Relaxed structures: Sn2Si5Ge7

In Sn2Si5Ge7, one Ge atom in 14 (site 2 of 7) was replaced by C, P or As. All runs used one cell of 28 atoms, in which the atoms and the lattice relaxed.

Sn2Si5Ge7 (P1), relaxed in r2SCAN:
28
Lattice="0.0015 -8.0637 0.0007 8.8053 -2.0175 -0.0116 5.085 2.0142 9.1338" pbc="T T T"
Ge 7.478 -8.066 0.187
Ge 7.477 -4.034 0.187
Si 3.216 -6.048 1.319
Si 3.215 -2.016 1.319
Ge 1.862 -4.033 1.555
Ge 1.862 -0.001 1.555
Sn 6.438 -8.065 2.59
Sn 6.437 -4.033 2.59
Ge 4.878 -6.049 3.042
Ge 4.878 -2.017 3.042
Si 9.822 -6.051 3.826
Si 9.821 -2.019 3.825
Ge 8.53 -8.067 4.153
Ge 8.529 -4.035 4.153
Si 4.052 -6.048 5.291
Si 4.051 -2.016 5.291
Ge 11.522 -6.051 5.549
Ge 11.521 -2.019 5.549
Sn 7.464 -4.032 6.538
Sn 7.463 0 6.537
Ge 5.876 -6.048 6.853
Ge 5.875 -2.016 6.853
Si 10.685 -6.051 7.83
Si 10.684 -2.019 7.83
Ge 9.404 -4.035 8.305
Ge 9.404 -0.003 8.304
Si 5.091 -6.049 9.111
Si 5.09 -2.017 9.111

Sn2Si5Ge7 (P1), relaxed in PBEsol:
28
Lattice="0.0021 -8.0566 0.0011 8.7844 -2.0164 -0.0102 5.074 2.0116 9.1195" pbc="T T T"
Ge 7.462 -8.06 0.185
Ge 7.461 -4.031 0.184
Si 3.207 -6.043 1.32
Si 3.205 -2.014 1.319
Ge 1.86 -4.029 1.549
Ge 1.859 -0.001 1.548
Sn 6.42 -8.058 2.584
Sn 6.419 -4.03 2.583
Ge 4.863 -6.045 3.044
Ge 4.862 -2.016 3.044
Si 9.801 -6.047 3.815
Si 9.8 -2.018 3.814
Ge 8.512 -8.062 4.144
Ge 8.511 -4.033 4.143
Si 4.04 -6.043 5.29
Si 4.039 -2.015 5.29
Ge 11.492 -6.047 5.541
Ge 11.491 -2.018 5.541
Sn 7.453 -4.029 6.53
Sn 7.452 0 6.529
Ge 5.866 -6.043 6.844
Ge 5.865 -2.015 6.843
Si 10.659 -6.047 7.817
Si 10.657 -2.018 7.816
Ge 9.388 -4.033 8.299
Ge 9.387 -0.005 8.298
Si 5.081 -6.045 9.1
Si 5.08 -2.016 9.099

Sn2Si5Ge7 (P1), relaxed in HSE06:
28
Lattice="-0.0001 -8.0614 0.0004 8.821 -2.0152 -0.0123 5.094 2.015 9.1444" pbc="T T T"
Ge 7.489 -8.061 0.188
Ge 7.489 -4.03 0.188
Si 3.221 -6.046 1.32
Si 3.221 -2.015 1.32
Ge 1.865 -4.031 1.559
Ge 1.865 0 1.559
Sn 6.449 -8.061 2.59
Sn 6.449 -4.031 2.59
Ge 4.89 -6.046 3.044
Ge 4.89 -2.015 3.043
Si 9.837 -6.046 3.83
Si 9.837 -2.015 3.83
Ge 8.538 -8.061 4.159
Ge 8.538 -4.031 4.159
Si 4.06 -6.046 5.296
Si 4.06 -2.016 5.296
Ge 11.542 -6.046 5.554
Ge 11.543 -2.015 5.554
Sn 7.476 -4.031 6.545
Sn 7.476 0 6.545
Ge 5.888 -6.046 6.862
Ge 5.888 -2.016 6.862
Si 10.702 -6.046 7.837
Si 10.702 -2.016 7.837
Ge 9.417 -4.031 8.311
Ge 9.417 0 8.311
Si 5.099 -6.046 9.122
Si 5.099 -2.016 9.122

C substituting for Ge (site 2 of 7) in Sn2Si5Ge7 (P1), 1 in 14, relaxed in r2SCAN:
28
Lattice="0.0023 -7.9682 0.0006 8.6796 -1.9946 -0.0061 5.0174 1.9899 8.9672" pbc="T T T"
Si 8.67 -9.936 -0.003
Si 0.065 -4.013 0.011
Ge 7.345 -7.934 0.248
Ge 7.394 -4.026 0.275
Si 3.161 -1.988 1.305
Si 3.452 -5.979 1.539
Ge 1.903 0.053 1.523
Ge 1.935 -4.038 1.557
Sn 6.156 -7.762 2.597
Sn 6.157 -4.193 2.614
C 4.765 -5.981 2.972
Ge 4.804 -1.991 2.995
Si 9.56 -2.001 3.702
Si 9.669 -5.972 3.754
Ge 8.326 -7.922 4.061
Ge 8.319 -4.036 4.107
Si 4.097 -5.985 4.803
Si 3.957 -1.985 5.189
Ge 11.35 -1.944 5.341
Ge 11.414 -6.033 5.37
Sn 7.359 -4.004 6.525
Sn 7.362 0.016 6.457
Ge 5.712 -5.986 6.645
Ge 5.784 -1.986 6.727
Si 10.592 -6.005 7.646
Si 10.613 -1.971 7.659
Ge 9.368 -3.986 8.22
Ge 9.315 -0.007 8.172

C substituting for Ge (site 2 of 7) in Sn2Si5Ge7 (P1), 1 in 14, relaxed in PBEsol:
28
Lattice="0.0031 -7.9607 0.0008 8.656 -1.9935 -0.0036 5.006 1.9872 8.9505" pbc="T T T"
Si 8.645 -9.925 0.004
Si 0.072 -4.013 0.014
Ge 7.324 -7.925 0.252
Ge 7.381 -4.027 0.282
Si 3.148 -1.985 1.307
Si 3.454 -5.975 1.539
Ge 1.94 -4.042 1.547
Ge 1.903 0.061 1.511
Sn 6.131 -7.749 2.595
Sn 6.129 -4.198 2.611
C 4.755 -5.977 2.967
Ge 4.788 -1.989 2.998
Si 9.646 -5.968 3.74
Si 9.524 -2.001 3.686
Ge 8.302 -7.913 4.053
Ge 8.291 -4.038 4.1
Si 4.088 -5.983 4.786
Si 3.939 -1.98 5.19
Ge 11.311 -1.937 5.324
Ge 11.387 -6.035 5.358
Sn 7.342 -4.001 6.523
Sn 7.351 0.024 6.455
Ge 5.688 -5.98 6.633
Ge 5.774 -1.978 6.713
Si 10.567 -6.004 7.628
Si 10.594 -1.97 7.643
Ge 9.356 -3.985 8.21
Ge 9.302 -0.011 8.171

C substituting for Ge (site 2 of 7) in Sn2Si5Ge7 (P1), 1 in 14, relaxed in HSE06:
28
Lattice="0.0012 -7.9635 0 8.6901 -1.9922 -0.007 5.0232 1.9901 8.9719" pbc="T T T"
Si 8.679 -9.929 -0.003
Si 0.066 -4.011 0.013
Ge 7.35 -7.926 0.25
Ge 7.401 -4.023 0.277
Si 3.165 -1.987 1.306
Si 3.462 -5.976 1.542
Ge 1.907 0.056 1.526
Ge 1.939 -4.037 1.561
Sn 6.157 -7.75 2.597
Sn 6.159 -4.197 2.613
C 4.78 -5.977 2.97
Ge 4.813 -1.989 2.995
Si 9.567 -1.995 3.703
Si 9.678 -5.965 3.755
Ge 8.327 -7.912 4.062
Ge 8.321 -4.031 4.108
Si 4.106 -5.982 4.799
Si 3.961 -1.982 5.191
Ge 11.363 -1.939 5.338
Ge 11.429 -6.029 5.369
Sn 7.367 -4.003 6.529
Sn 7.371 0.015 6.461
Ge 5.719 -5.984 6.648
Ge 5.792 -1.985 6.73
Si 10.604 -5.999 7.647
Si 10.627 -1.967 7.66
Ge 9.378 -3.982 8.222
Ge 9.324 -0.004 8.176

P substituting for Ge (site 2 of 7) in Sn2Si5Ge7 (P1), 1 in 14, relaxed in r2SCAN:
28
Lattice="-0.0107 -8.0706 0.0434 8.7739 -2.006 -0.0369 5.0343 1.9753 9.0705" pbc="T T T"
Ge 7.442 -8.038 0.189
Ge 7.478 -4.025 0.172
Si 3.182 -2.022 1.297
Si 3.229 -6.067 1.364
Ge 1.861 -0.001 1.55
Ge 1.869 -4.048 1.582
Sn 6.377 -8.094 2.589
Sn 6.394 -4.036 2.567
P 4.836 -6.063 3.044
Ge 4.805 -2.028 3.039
Si 9.752 -6.063 3.796
Si 9.718 -2.028 3.759
Ge 8.46 -8.06 4.165
Ge 8.471 -4.062 4.161
Si 3.999 -6.086 5.225
Si 3.996 -2.041 5.282
Ge 11.458 -6.072 5.49
Ge 11.44 -2.029 5.463
Sn 7.412 -4.066 6.547
Sn 7.407 -0.028 6.501
Ge 5.809 -6.077 6.817
Ge 5.827 -2.046 6.823
Si 10.615 -6.099 7.771
Si 10.634 -2.031 7.758
Ge 9.358 -0.03 8.246
Ge 9.39 -4.063 8.284
Si 5.021 -6.076 9.088
Si 5.053 -2.065 9.075

P substituting for Ge (site 2 of 7) in Sn2Si5Ge7 (P1), 1 in 14, relaxed in PBEsol:
28
Lattice="-0.0085 -8.068 0.0459 8.7502 -2.0077 -0.0352 5.0209 1.9704 9.0498" pbc="T T T"
Ge 7.425 -8.036 0.188
Ge 7.463 -4.028 0.174
Si 3.169 -2.021 1.295
Si 3.227 -6.066 1.365
Ge 1.859 0 1.54
Ge 1.871 -4.051 1.574
Sn 6.354 -8.094 2.584
Sn 6.37 -4.037 2.564
P 4.828 -6.063 3.041
Ge 4.783 -2.03 3.04
Si 9.686 -2.032 3.743
Si 9.727 -6.066 3.782
Ge 8.438 -8.061 4.157
Ge 8.449 -4.067 4.154
Si 3.988 -6.087 5.213
Si 3.978 -2.042 5.28
Ge 11.402 -2.031 5.446
Ge 11.426 -6.076 5.476
Sn 7.399 -4.069 6.544
Sn 7.393 -0.03 6.493
Ge 5.795 -6.08 6.805
Ge 5.816 -2.049 6.808
Si 10.608 -2.033 7.739
Si 10.586 -6.105 7.751
Ge 9.341 -0.036 8.236
Ge 9.38 -4.066 8.273
Si 5.008 -6.076 9.074
Si 5.042 -2.069 9.058

P substituting for Ge (site 2 of 7) in Sn2Si5Ge7 (P1), 1 in 14, relaxed in HSE06:
28
Lattice="-0.0063 -8.0532 -0.004 8.7956 -2.0065 -0.0173 5.0776 2.0217 9.0988" pbc="T T T"
Ge 7.464 -8.033 0.162
Ge 7.483 -4.034 0.18
Si 3.25 -6.044 1.347
Si 3.198 -2.007 1.3
Ge 1.883 -4.029 1.565
Ge 1.87 0.007 1.552
Sn 6.41 -8.063 2.561
Sn 6.414 -4.009 2.58
P 4.868 -6.039 3.016
Ge 4.825 -2.005 3.041
Si 9.794 -6.025 3.8
Si 9.758 -2.005 3.784
Ge 8.494 -8.023 4.141
Ge 8.496 -4.032 4.17
Si 4.04 -6.04 5.199
Si 4.026 -2.004 5.287
Ge 11.509 -6.032 5.49
Ge 11.49 -1.995 5.482
Sn 7.456 0.008 6.528
Sn 7.451 -4.019 6.563
Ge 5.852 -6.034 6.799
Ge 5.865 -2.002 6.828
Si 10.675 -6.043 7.772
Si 10.689 -1.988 7.781
Ge 9.439 -4.014 8.286
Ge 9.408 0.011 8.272
Si 5.067 -6.023 9.074
Si 5.1 -2.015 9.085

As substituting for Ge (site 2 of 7) in Sn2Si5Ge7 (P1), 1 in 14, relaxed in r2SCAN:
28
Lattice="-0.0104 -8.0838 0.0419 8.801 -2.0095 -0.0363 5.0509 1.98 9.1077" pbc="T T T"
Ge 7.47 -8.06 0.176
Ge 7.494 -4.027 0.153
Si 3.184 -6.074 1.315
Si 3.194 -2.026 1.302
Ge 1.856 -4.046 1.582
Ge 1.854 -0.009 1.557
Sn 6.44 -8.156 2.587
Sn 6.456 -3.993 2.562
As 4.863 -6.071 3.06
Ge 4.821 -2.031 3.05
Si 9.788 -6.073 3.813
Si 9.776 -2.029 3.787
Ge 8.503 -8.082 4.185
Ge 8.514 -4.057 4.171
Si 3.993 -6.096 5.333
Si 4.016 -2.046 5.304
Ge 11.485 -6.074 5.53
Ge 11.479 -2.04 5.509
Sn 7.43 -0.028 6.52
Sn 7.433 -4.068 6.551
Ge 5.843 -6.084 6.862
Ge 5.848 -2.048 6.851
Si 10.638 -6.103 7.81
Si 10.651 -2.039 7.795
Ge 9.397 -4.07 8.303
Ge 9.379 -0.029 8.276
Si 5.041 -6.091 9.12
Si 5.058 -2.062 9.105

As substituting for Ge (site 2 of 7) in Sn2Si5Ge7 (P1), 1 in 14, relaxed in PBEsol:
28
Lattice="-0.0095 -8.0812 0.0445 8.7772 -2.0098 -0.037 5.0353 1.9758 9.0874" pbc="T T T"
Ge 7.451 -8.058 0.173
Ge 7.478 -4.027 0.151
Si 3.178 -6.073 1.316
Si 3.18 -2.026 1.299
Ge 1.851 -0.009 1.548
Ge 1.855 -4.047 1.575
Sn 6.416 -8.158 2.579
Sn 6.432 -3.992 2.554
As 4.852 -6.071 3.058
Ge 4.798 -2.033 3.051
Si 9.76 -6.073 3.798
Si 9.745 -2.031 3.769
Ge 8.48 -8.081 4.176
Ge 8.491 -4.059 4.162
Si 3.979 -6.096 5.324
Si 3.998 -2.046 5.303
Ge 11.45 -6.076 5.516
Ge 11.441 -2.042 5.492
Sn 7.419 -4.069 6.544
Sn 7.414 -0.03 6.509
Ge 5.835 -2.051 6.838
Ge 5.829 -6.085 6.85
Si 10.605 -6.107 7.789
Si 10.621 -2.04 7.775
Ge 9.383 -4.071 8.292
Ge 9.358 -0.033 8.265
Si 5.025 -6.091 9.106
Si 5.044 -2.066 9.089

As substituting for Ge (site 2 of 7) in Sn2Si5Ge7 (P1), 1 in 14, relaxed in HSE06:
28
Lattice="-0.0095 -8.0705 0.0002 8.8196 -2.0074 -0.0218 5.087 2.0233 9.1327" pbc="T T T"
Ge 7.486 -8.055 0.15
Ge 7.498 -4.03 0.159
Si 3.197 -6.056 1.299
Si 3.205 -2.013 1.304
Ge 1.866 -4.029 1.566
Ge 1.861 -0.001 1.56
Sn 6.466 -8.133 2.56
Sn 6.474 -3.966 2.57
As 4.889 -6.05 3.035
Ge 4.836 -2.011 3.051
Si 9.821 -6.037 3.813
Si 9.81 -2.006 3.807
Ge 8.528 -8.048 4.161
Ge 8.535 -4.028 4.178
Si 4.024 -6.053 5.31
Si 4.04 -2.012 5.308
Ge 11.526 -6.035 5.527
Ge 11.522 -2.006 5.525
Sn 7.471 0.005 6.542
Sn 7.466 -4.027 6.563
Ge 5.877 -6.046 6.846
Ge 5.88 -2.008 6.855
Si 10.686 -6.051 7.809
Si 10.697 -1.997 7.814
Ge 9.437 -4.023 8.304
Ge 9.419 0.011 8.298
Si 5.076 -6.043 9.107
Si 5.095 -2.018 9.113
